Crystal record: CsGaF4 (P4/mmm)

The starting structure is a calculated one, made by putting other elements into a structure from the Materials Project or the Crystallography Open Database and relaxing it with the learned potential PET-OMat.

How was it computed?
HSE06: hybrid DFT (VASP), gave the structure
r2SCAN: meta-GGA DFT (VASP), relaxed for itself
PET-MAD-S 1.6: machine-learned potential, relaxed for itself

Computing times, on virtual CPUs of a shared Intel Xeon server
Method | k-points | One run
HSE06 (VASP) | 4×4×3 | not given
r2SCAN (VASP) | 7×7×4 | not given
MS2 (GPAW) | 7×7×4 | 81 s on 2 CPUs
DD-RSH-CAM (VASP) | 4×4×3 | not given
HSE06+BSE (VASP) | 7×7×4 | not given
PET-MAD-S 1.6 | n/a | under 1 s on 1 CPU
One run is the wall time to compute the 6-atom cell from scratch, at fixed geometry with those k-points, plus any analysis of its bands, orbitals and charges, which differs between methods. One run of DD-RSH-CAM (VASP) leaves out the run for its permittivity. Semilocal runs correct the energies, forces and stresses of HSE06 (VASP) for a coarse k-mesh, and a single run's time leaves them out. The time of a method with +BSE in its name includes its semilocal bands and screening, but not the run whose gap it borrows.

The HSE06 k-mesh is coarse, which can put its gap about 0.05 eV off.

What does the calculation predict?
Band gap (eV): HSE06 gives 7.70, r2SCAN gives 6.27
Formation energy (eV/atom): HSE06 gives −2.889, r2SCAN gives −3.027, PET-MAD-S 1.6 gives −3.037
Volume per atom (Å³): HSE06 gives 16.64, r2SCAN gives 16.26, PET-MAD-S 1.6 gives 16.12
Bulk modulus (GPa): PET-MAD-S 1.6 gives 57

In HSE06 the gap is indirect; the conduction edge is mainly Ga s. The hybrid DD-RSH-CAM in the program VASP disagrees on the band gap, giving 11.75 eV. TASK in the program GPAW has no result, as it didn't converge within the allowed steps. Excitons were added by the Bethe-Salpeter equation (HSE06+BSE, in VASP), on PBEsol bands moved rigidly to the gap of HSE06. In tests, such excitons' binding energies lay up to 35% above those of published calculations. The ions are held still. In a polar crystal their screening weakens the real binding, at times severalfold if it is well under 1 eV. The equation's k-mesh and limited bands can put its refractive index 5% off, or 10% near the absorption edge. HSE06's gap is often 1 to 3 eV too narrow in a wide-gap crystal, and about 1 eV in a thin film, which puts the excitons too low by as much, and an index up to 15% too high. In HSE06+BSE, the lowest direct exciton's binding energy is 1.54 eV, the lowest bright exciton's energy is 6.59 eV and the mean refractive index at 589 nm is 1.56. The binding energy counts from the smallest direct gap, and that exciton is bright.

What is known of its stability?
At 0 K, PBEsol in the program GPAW finds no imaginary vibration at the zone centre, though PET-MAD-S 1.6 finds it unstable, with imaginary vibration in a supercell of 48 atoms (down to 53i cm⁻¹).

Where are the atoms?
data_CsGaF4
_symmetry_space_group_name_H-M 'P4/mmm'
_symmetry_Int_Tables_number 123
_cell_length_a 3.9
_cell_length_b 3.9
_cell_length_c 6.565
_cell_angle_alpha 90
_cell_angle_beta 90
_cell_angle_gamma 90
loop_
_atom_site_label
_atom_site_fract_x
_atom_site_fract_y
_atom_site_fract_z
F1 0 0.5 0.5
F2 0.5 0.5 0.2205
Ga1 0.5 0.5 0.5
Cs1 0 0 0